Crystal record: PtCuSn6 (R-3)

This crystal was modelled from NiAgSn6 (R-3) by replacing Ni by Pt, then replacing Ag by Cu.

The geometry is from PBEsol (420 eV cutoff) under symmetry constraints. Values from the hybrid HSE06, the machine-learned potential PET-OMAD-S and r2SCAN follow a separate relaxation.

Computing times, on virtual CPUs of a shared AMD EPYC server
Method | k-points | One run
PBEsol | 7×7×7 | 45 s on 1 CPU
r2SCAN | 7×7×7 | 46 s on 1 CPU
HSE06 | 6×6×6 | 36 s on 8 CPUs
PET-OMAD-S | n/a | under 1 s on 1 CPU
One run is the wall time to compute the 8-atom cell from scratch, at fixed geometry with those k-points, plus any analysis of its bands, orbitals and charges, which differs between methods.

PBEsol: This metal's shear constants change too much with the k-mesh or smearing to give. HSE06 tends to make a metal's bands too wide and its moments too large, so a GGA is often nearer to measurement. The density of states is a broadened average over interpolated bands, and can be 20% or more from the value at the Fermi level itself.

The crystal is trigonal (R-3). Its primitive cell in fractional coordinates:
a, b, c = 6.491, 6.491, 6.491 Å; α, β, γ = 58.71°, 58.71°, 58.71°
Pt 0 0 0
Cu 0.5 0.5 0.5
Sn 0.9596 0.2524 0.5351
Sn 0.0404 0.7476 0.4649
Sn 0.2524 0.5351 0.9596
Sn 0.7476 0.4649 0.0404
Sn 0.5351 0.9596 0.2524
Sn 0.4649 0.0404 0.7476

At 0 K, PBEsol finds no imaginary vibration at the zone centre.

Property | PBEsol | HSE06 | PET-OMAD-S | r2SCAN
Formation energy (eV/atom) | −0.124 | −0.060 | −0.106 | −0.017
Volume per atom (Å³) | 23.46 | 23.93 | 23.43 | 23.98
Bulk modulus (GPa) | 70 | n/a | 67 | n/a
Density of states at E_F (states/eV per atom) | 0.41 | 0.29 | n/a | 0.39
Highest phonon at Γ (cm⁻¹) | 198 | n/a | 201 | 190

It has no band gap in PBEsol. It has none in HSE06 either.